Relaxed structures: PtNiGeSi

In PtNiGeSi, every Ni atom was replaced by Co, Ru or Pd. Each began in the structure of PtNiGeSi, and the atoms and the lattice relaxed within its symmetry.

PtPdGeSi (Pmc21), relaxed in PBEsol (Quantum ESPRESSO):
{"group": "Pmc2_1", "cell": {"a": 3.598, "b": 6.06, "c": 5.641}, "sites": [["Ge", "2b", 0.5, 0.333, 0.3197], ["Pd", "2b", 0.5, 0.0518, 0.9973], ["Pt", "2a", 0, 0.4319, 0.9991], ["Si", "2a", 0, 0.1685, 0.6839]]}

PtPdGeSi (Pmc21), held on the lattice of PtNiGeSi, relaxed in PBEsol (Quantum ESPRESSO):
{"group": "Pmc2_1", "cell": {"a": 3.514, "b": 5.888, "c": 5.409}, "sites": [["Ge", "2b", 0.5, 0.3317, 0.3282], ["Pd", "2b", 0.5, 0.0585, 0.99], ["Pt", "2a", 0, 0.4296, 0.005], ["Si", "2a", 0, 0.1657, 0.6767]]}
